Relaxed structures: FeOCl

In FeOCl, one Fe atom in 12 was replaced by Mn or Sn. All runs used one cell of 36 atoms, in which the atoms and the lattice relaxed.

FeOCl (P2/c), spin-polarized, relaxed in rev-vdW-DF2 (VASP):
{"group": "P2/c", "cell": {"a": 3.351, "b": 7.798, "c": 4.912, "beta": 131.9}, "sites": [["Cl", "2e", 0, 0.3324, 0.25], ["Fe", "2f", 0.5, 0.1217, 0.25], ["O", "2e", 0, 0.0523, 0.75]]}

Mn substituting for Fe in FeOCl (P2/c), 1 in 12, spin-polarized, relaxed in rev-vdW-DF2 (VASP):
36
Lattice="0.0664 7.3323 0 0 0 -7.788 -9.9912 3.5811 0" pbc="T T T"
O -1.671 1.797 -7.389
O -8.287 5.45 -7.389
O -1.665 5.505 -7.394
O -8.227 9.075 -7.394
O -4.945 5.452 -7.327
O -4.947 9.128 -7.327
Fe -8.333 3.602 -6.865
Fe -1.625 3.645 -6.865
Mn -4.946 7.29 -6.946
Fe -8.3 7.268 -6.828
Fe -1.592 7.312 -6.828
Fe -4.979 3.624 -6.713
Cl -6.518 7.265 -5.278
Cl -3.374 7.315 -5.278
Cl -6.692 3.621 -5.167
Cl -3.266 3.626 -5.167
Cl -9.944 7.257 -5.192
Cl 0.053 7.323 -5.192
Cl -5.004 1.832 -2.594
Cl -1.667 1.771 -2.584
Cl -4.954 5.415 -2.594
Cl -8.291 5.477 -2.584
Cl -1.634 5.51 -2.595
Cl -8.257 9.069 -2.595
Fe 0.017 1.833 -0.951
Fe 0.05 5.499 -0.971
Fe -3.347 1.829 -0.945
Fe -6.611 5.418 -0.945
Fe -3.298 5.437 -0.934
Fe -6.594 9.143 -0.934
O -9.963 3.571 -0.41
O -6.641 3.62 -0.403
O -3.317 3.628 -0.403
O 0.005 3.676 -0.41
O -6.44 7.278 -0.397
O -3.451 7.302 -0.397

Sn substituting for Fe in FeOCl (P2/c), 1 in 12, spin-polarized, relaxed in rev-vdW-DF2 (VASP):
36
Lattice="0.0641 7.3814 0 0 0 -7.8358 -10.1064 3.6087 0" pbc="T T T"
O -1.637 1.818 -7.431
O -5.094 1.901 -7.435
O -4.981 5.399 -7.435
O -8.437 5.482 -7.431
O -1.629 5.529 -7.438
O -8.381 9.152 -7.438
Fe -8.434 3.625 -6.937
Fe -1.64 3.674 -6.937
Fe -8.444 7.314 -6.927
Fe -1.566 7.367 -6.927
Sn -5.005 7.34 -6.826
Fe -5.037 3.65 -6.697
Cl 0.025 3.701 -5.266
Cl -10.036 10.98 -5.266
Cl -3.29 3.639 -5.221
Cl -6.784 3.661 -5.221
Cl -6.763 7.323 -5.13
Cl -3.247 7.358 -5.13
Cl -5.065 1.824 -2.58
Cl -1.662 1.783 -2.605
Cl -8.413 5.516 -2.605
Cl -5.009 5.475 -2.58
Cl -1.632 5.532 -2.61
Cl -8.378 9.149 -2.61
Fe 0.016 1.845 -0.952
Fe -3.34 1.856 -0.985
Fe -6.735 5.443 -0.985
Fe -3.3 5.472 -0.956
Fe 0.048 5.536 -0.97
Fe -6.711 9.209 -0.956
O -3.225 3.648 -0.461
O -6.85 3.652 -0.461
O -10.092 3.606 -0.441
O 0.017 3.694 -0.441
O -6.669 7.328 -0.379
O -3.342 7.353 -0.379
